BaSrCd4N4 (C2/m)

BaSrCd4N4 was modelled from SrCa2N2 (P-3m1) by replacing Ca by Cd, then replacing 50% of the Sr by Ba in an ordered pattern.

r2SCAN: meta-GGA DFT (our DFT code), gave the structure
HSE06: hybrid DFT (VASP), at the r2SCAN geometry
PBEsol: plane-wave DFT (our DFT code), relaxed for itself
PET-OMAD-S: machine-learned potential, relaxed for itself

Computing times, on virtual CPUs of a shared AMD EPYC server
Method | k-points | One run
r2SCAN (our DFT code) | 7×7×7 | 2.2 min on 1 CPU
r2SCAN (VASP) | 7×7×7 | not given
PBEsol (our DFT code) | 7×7×7 | 1.8 min on 1 CPU
r2SCAN+rVV10 (our DFT code) | 7×7×7 | 89 s on 1 CPU
HSE06 (VASP) | 4×4×4 | not given
HSEsol (our DFT code) | 4×4×4 | 82 s on 2 CPUs
PET-OMAD-S | n/a | under 1 s on 1 CPU
One run is the wall time to compute the 10-atom cell from scratch, at fixed geometry with those k-points, plus any analysis of its bands, orbitals and charges, which differs between methods. Semilocal runs correct the energies, forces and stresses of HSEsol (our DFT code) for a coarse k-mesh, and a single run's time leaves them out.

Monoclinic, C2/m (No. 12), with a = 15.026 Å, b = 3.844 Å, c = 6.661 Å, β = 116.3°
N 4i (0.3717, 0, 0.042), 4i (0.1266, 0, 0.464)
Cd 4i (0.8188, 0, 0.152), 4i (0.3187, 0, 0.652)
Ba 2a (0, 0, 0)
Sr 2d (0, 1/2, 1/2)

Ba has 6 N at 2.82 Å; Sr has 6 N at 2.79 Å.

At 0 K, r2SCAN finds no imaginary vibration at the zone centre. Its r2SCAN energy of mixing from SrCd2N2 and BaCd2N2 in the P-3m1 structure is +11 meV/atom.

Property | r2SCAN | HSE06 | PBEsol | PET-OMAD-S
Band gap (eV) | 0.03 | 0.56 | 0.00 | n/a
Formation energy (eV/atom) | −0.077 | n/a | −0.030 | −0.041
Volume per atom (Å³) | 17.25 | n/a | 16.80 | 16.86
Bulk modulus (GPa) | n/a | n/a | 96 | 97
Shear modulus (GPa) | n/a | n/a | 52 | 52
Debye temperature from elasticity (K) | n/a | n/a | 346 | 347

The r2SCAN gap is so narrow that the bands may be crossed or inverted. GAM in the program VASP disagrees on the formation energy, giving 0.388 eV/atom.